WMo2STe3Se2 (Cm)

WMo2STe3Se2 was built from WMo2SSe5 (Cm; itself made from MoSe2 by substitution) by replacing 60% of the Se by Te in an ordered pattern.

Our DFT code relaxed the cell in r2SCAN+rVV10, with our DFT code's soft PAW datasets, plane waves to 500 eV, Gaussian smearing of 0.02 eV. That geometry also served for the hybrid HSE06 (VASP). A copy was also relaxed with rVV10 (our DFT code).

Computing times, on virtual CPUs of a shared AMD EPYC server
Method | k-points | One run
r2SCAN+rVV10 (our DFT code) | 7×4×7 | 2.8 min on 1 CPU
r2SCAN+rVV10 (VASP) | 7×4×7 | not given
rVV10 (our DFT code) | 7×4×7 | 1.9 min on 1 CPU
r2SCAN+rVV10+SOC (our DFT code) | 7×4×7 | 1.9 min on 4 CPUs
HSE06 (VASP) | 4×2×4 | not given
DD-r2SCANH (VASP) | 4×2×4 | not given
One run is the wall time to compute the 9-atom cell from scratch, at fixed geometry with those k-points, plus any analysis of its bands, orbitals and charges, which differs between methods. One run of DD-r2SCANH (VASP) leaves out the run for its permittivity.

Spin-orbit coupling is left out of the properties listed below, though the crystal holds Te and W. The formation energy's elemental references include the S8 molecule.

data_WMo2STe3Se2
_symmetry_space_group_name_H-M 'Cm'
_symmetry_Int_Tables_number 8
_cell_length_a 17.54
_cell_length_b 3.395
_cell_length_c 7.209
_cell_angle_alpha 90
_cell_angle_beta 102.73
_cell_angle_gamma 90
loop_
_atom_site_label
_atom_site_fract_x
_atom_site_fract_y
_atom_site_fract_z
S1 0.2403 0 0.1985
Se1 0.87 0 0.776
Te1 0.9094 0 0.2718
Te2 0.1985 0 0.7225
Se2 0.5318 0 0.7702
Te3 0.5835 0 0.2627
Mo1 0.112 0 0.9927
Mo2 0.4446 0 0.0073
W1 0.7762 0 0.9954

Property | Method and value
Band gap (eV) | r2SCAN+rVV10 gives 1.01, HSE06 gives 1.40, rVV10 gives 0.80
Formation energy (eV/atom) | r2SCAN+rVV10 gives −0.506, rVV10 gives −0.379
Volume per atom (Å³) | r2SCAN+rVV10 gives 23.26, rVV10 gives 23.93
Bulk modulus (GPa) | rVV10 gives 42
Harmonic-mean hole mass (m_e) | r2SCAN+rVV10 gives 1.20, rVV10 gives 1.24

In r2SCAN+rVV10 the gap is indirect; the valence edge is mainly Mo d and W d.

At 0 K, r2SCAN+rVV10 finds no imaginary vibration at the zone centre. Its r2SCAN+rVV10 energy of mixing from WMo2SSe5 and WMo2STe5 in the Cm structure is +8 meV/atom.